Relaxed structures: La4Sb3

A uniaxial stress strained La4Sb3 along [111]. Positive strain is tensile. The atoms and the rest of the lattice relaxed, so that the only stress is the imposed one.

La4Sb3 (I-43d), -0.8% uniaxial strain along [111], relaxed in PBE (VASP):
{"group": "R3c", "cell": {"a": 13.769, "c": 8.342}, "sites": [["La", "6a", 0, 0, 0.3586], ["La", "18b", 0.1198, 0.3809, 0.3806], ["Sb", "18b", 0.0415, 0.2083, 0.0832]]}

La4Sb3 (I-43d), -1.6% uniaxial strain along [111], relaxed in PBE (VASP):
{"group": "R3c", "cell": {"a": 13.806, "c": 8.275}, "sites": [["La", "6a", 0, 0, 0.3588], ["La", "18b", 0.1201, 0.3813, 0.8807], ["Sb", "18b", 0.0413, 0.2083, 0.5831]]}

La4Sb3 (I-43d), -2.4% uniaxial strain along [111], relaxed in PBE (VASP):
{"group": "R3c", "cell": {"a": 13.844, "c": 8.208}, "sites": [["La", "6a", 0, 0, 0.359], ["La", "18b", 0.1205, 0.3817, 0.8807], ["Sb", "18b", 0.0412, 0.2083, 0.583]]}

La4Sb3 (I-43d), -2.4% uniaxial strain along [111], other dimensions held, relaxed in PBE (VASP):
{"group": "R3c", "cell": {"a": 13.733, "c": 8.208}, "sites": [["La", "6a", 0, 0, 0.3581], ["La", "18b", 0.1199, 0.3816, 0.8808], ["Sb", "18b", 0.0413, 0.2083, 0.5831]]}
